Relaxed structures: Li2SrNb2O7

In Li2SrNb2O7, every Sr atom was replaced by Ca, Ba or Pb. Each began in the structure of Li2SrNb2O7, and the atoms and the lattice relaxed within its symmetry.

Li2SrNb2O7 (I4/mmm), unstable to distortion according to a learned potential, relaxed in r2SCAN (VASP):
{"group": "I4/mmm", "cell": {"a": 3.961, "c": 17.945}, "sites": [["Li", "4d", 0, 0.5, 0.25], ["Nb", "4e", 0, 0, 0.3832], ["O", "2b", 0, 0, 0.5], ["O", "4e", 0, 0, 0.2793], ["O", "8g", 0, 0.5, 0.1064], ["Sr", "2a", 0, 0, 0]]}

Li2SrNb2O7 (I4/mmm), unstable to distortion according to a learned potential, relaxed in SCAN (VASP):
{"group": "I4/mmm", "cell": {"a": 3.984, "c": 18.107}, "sites": [["Li", "4d", 0, 0.5, 0.25], ["Nb", "4e", 0, 0, 0.3839], ["O", "2b", 0, 0, 0.5], ["O", "4e", 0, 0, 0.2794], ["O", "8g", 0, 0.5, 0.1052], ["Sr", "2a", 0, 0, 0]]}

Li2SrNb2O7 (I4/mmm), unstable to distortion according to a learned potential, relaxed in WC (SIESTA):
{"group": "I4/mmm", "cell": {"a": 3.964, "c": 17.976}, "sites": [["Li", "4d", 0, 0.5, 0.25], ["Nb", "4e", 0, 0, 0.3843], ["O", "2b", 0, 0, 0.5], ["O", "4e", 0, 0, 0.2799], ["O", "8g", 0, 0.5, 0.1053], ["Sr", "2a", 0, 0, 0]]}

Li2CaNb2O7 (I4/mmm), unstable to distortion according to a learned potential, relaxed in PBEsol (VASP):
{"group": "I4/mmm", "cell": {"a": 3.92, "c": 18.025}, "sites": [["Ca", "2a", 0, 0, 0], ["Li", "4d", 0, 0.5, 0.25], ["Nb", "4e", 0, 0, 0.3867], ["O", "2b", 0, 0, 0.5], ["O", "4e", 0, 0, 0.2824], ["O", "8g", 0, 0.5, 0.1011]]}

Li2CaNb2O7 (I4/mmm), unstable to distortion according to a learned potential, relaxed in SCAN (VASP):
{"group": "I4/mmm", "cell": {"a": 3.958, "c": 18.046}, "sites": [["Ca", "2a", 0, 0, 0], ["Li", "4d", 0, 0.5, 0.25], ["Nb", "4e", 0, 0, 0.3854], ["O", "2b", 0, 0, 0.5], ["O", "4e", 0, 0, 0.2802], ["O", "8g", 0, 0.5, 0.1018]]}

Li2CaNb2O7 (I4/mmm), unstable to distortion according to a learned potential, relaxed in WC (SIESTA):
{"group": "I4/mmm", "cell": {"a": 3.938, "c": 18.029}, "sites": [["Ca", "2a", 0, 0, 0], ["Li", "4d", 0, 0.5, 0.25], ["Nb", "4e", 0, 0, 0.3866], ["O", "2b", 0, 0, 0.5], ["O", "4e", 0, 0, 0.2819], ["O", "8g", 0, 0.5, 0.1012]]}

Li2BaNb2O7 (I4/mmm), relaxed in SCAN (VASP):
{"group": "I4/mmm", "cell": {"a": 4.026, "c": 17.986}, "sites": [["Ba", "2a", 0, 0, 0], ["Li", "4d", 0, 0.5, 0.25], ["Nb", "4e", 0, 0, 0.3796], ["O", "2b", 0, 0, 0.5], ["O", "4e", 0, 0, 0.2753], ["O", "8g", 0, 0.5, 0.1119]]}

Li2BaNb2O7 (I4/mmm), relaxed in WC (SIESTA):
{"group": "I4/mmm", "cell": {"a": 4.003, "c": 17.986}, "sites": [["Ba", "2a", 0, 0, 0], ["Li", "4d", 0, 0.5, 0.25], ["Nb", "4e", 0, 0, 0.3813], ["O", "2b", 0, 0, 0.5], ["O", "4e", 0, 0, 0.2775], ["O", "8g", 0, 0.5, 0.1106]]}

Li2PbNb2O7 (I4/mmm), unstable to distortion according to a learned potential, relaxed in r2SCAN (VASP):
{"group": "I4/mmm", "cell": {"a": 3.973, "c": 17.944}, "sites": [["Li", "4d", 0, 0.5, 0.25], ["Nb", "4e", 0, 0, 0.3817], ["O", "2b", 0, 0, 0.5], ["O", "4e", 0, 0, 0.2781], ["O", "8g", 0, 0.5, 0.1096], ["Pb", "2a", 0, 0, 0]]}

Li2PbNb2O7 (I4/mmm), unstable to distortion according to a learned potential, relaxed in SCAN (VASP):
{"group": "I4/mmm", "cell": {"a": 3.993, "c": 17.985}, "sites": [["Li", "4d", 0, 0.5, 0.25], ["Nb", "4e", 0, 0, 0.3822], ["O", "2b", 0, 0, 0.5], ["O", "4e", 0, 0, 0.2774], ["O", "8g", 0, 0.5, 0.1081], ["Pb", "2a", 0, 0, 0]]}

Li2PbNb2O7 (I4/mmm), unstable to distortion according to a learned potential, relaxed in WC (SIESTA):
{"group": "I4/mmm", "cell": {"a": 3.978, "c": 18.015}, "sites": [["Li", "4d", 0, 0.5, 0.25], ["Nb", "4e", 0, 0, 0.3828], ["O", "2b", 0, 0, 0.5], ["O", "4e", 0, 0, 0.2789], ["O", "8g", 0, 0.5, 0.1086], ["Pb", "2a", 0, 0, 0]]}

Li2BaNb2O7 (I4/mmm), held on the lattice of Li2SrNb2O7, relaxed in r2SCAN (VASP):
{"group": "I4/mmm", "cell": {"a": 3.961, "c": 17.946}, "sites": [["Ba", "2a", 0, 0, 0], ["Li", "4d", 0, 0.5, 0.25], ["Nb", "4e", 0, 0, 0.3791], ["O", "2b", 0, 0, 0.5], ["O", "4e", 0, 0, 0.2759], ["O", "8g", 0, 0.5, 0.1124]]}

Li2BaNb2O7 (I4/mmm), held on the lattice of Li2SrNb2O7, relaxed in PBEsol (VASP):
{"group": "I4/mmm", "cell": {"a": 3.947, "c": 17.99}, "sites": [["Ba", "2a", 0, 0, 0], ["Li", "4d", 0, 0.5, 0.25], ["Nb", "4e", 0, 0, 0.3806], ["O", "2b", 0, 0, 0.5], ["O", "4e", 0, 0, 0.2774], ["O", "8g", 0, 0.5, 0.1105]]}

Li2BaNb2O7 (I4/mmm), held on the lattice of Li2SrNb2O7, relaxed in SCAN (VASP):
{"group": "I4/mmm", "cell": {"a": 3.984, "c": 18.107}, "sites": [["Ba", "2a", 0, 0, 0], ["Li", "4d", 0, 0.5, 0.25], ["Nb", "4e", 0, 0, 0.3795], ["O", "2b", 0, 0, 0.5], ["O", "4e", 0, 0, 0.2758], ["O", "8g", 0, 0.5, 0.1115]]}

Li2BaNb2O7 (I4/mmm), held on the lattice of Li2SrNb2O7, relaxed in WC (SIESTA):
{"group": "I4/mmm", "cell": {"a": 3.964, "c": 17.985}, "sites": [["Ba", "2a", 0, 0, 0], ["Li", "4d", 0, 0.5, 0.25], ["Nb", "4e", 0, 0, 0.3806], ["O", "2b", 0, 0, 0.5], ["O", "4e", 0, 0, 0.2768], ["O", "8g", 0, 0.5, 0.1108]]}
